Relaxed structures: TaTe2

Sheets with different numbers of (0001) layers were taken from layered TaTe2, stacked as in the bulk. Each sheet stands free in vacuum, and its atoms and in-plane lattice relaxed.

A sheet of TaTe2 (P63/mmc), 1 layer, relaxed in PBE+D3(BJ) (GPAW):
3
Lattice="3.6452 0 0 -1.8226 3.1568 0 0 0 16.6512" pbc="T T F"
Te 0 2.105 6.486
Ta 0 0 8.326
Te 0 2.105 10.165

A sheet of TaTe2 (P63/mmc), 2 layers, relaxed in PBE+D3(BJ) (GPAW):
6
Lattice="3.6277 0 0 -1.8138 3.1417 0 0 0 23.211" pbc="T T F"
Te 0 2.094 6.451
Ta 0 0 8.317
Te 0 2.094 10.137
Te 1.814 1.047 13.074
Ta 0 0 14.894
Te 1.814 1.047 16.76

A sheet of TaTe2 (P63/mmc), 3 layers, relaxed in PBE+D3(BJ) (GPAW):
9
Lattice="3.6253 0 0 -1.8127 3.1396 0 0 0 29.7707" pbc="T T F"
Te 0 2.093 6.417
Ta 0 0 8.289
Te 0 2.093 10.108
Te 1.813 1.047 13.052
Ta 0 0 14.885
Te 1.813 1.047 16.719
Te 0 2.093 19.662
Ta 0 0 21.482
Te 0 2.093 23.354

A sheet of TaTe2 (P63/mmc), 5 layers, relaxed in PBE+D3(BJ) (GPAW):
15
Lattice="3.6288 0 0 -1.8144 3.1427 0 0 0 42.8903" pbc="T T F"
Te 0 2.095 6.393
Ta 0 0 8.266
Te 0 2.095 10.083
Te 1.814 1.048 13.019
Ta 0 0 14.854
Te 1.814 1.048 16.681
Te 0 2.095 19.615
Ta 0 0 21.445
Te 0 2.095 23.275
Te 1.814 1.048 26.209
Ta 0 0 28.037
Te 1.814 1.048 29.871
Te 0 2.095 32.808
Ta 0 0 34.624
Te 0 2.095 36.497
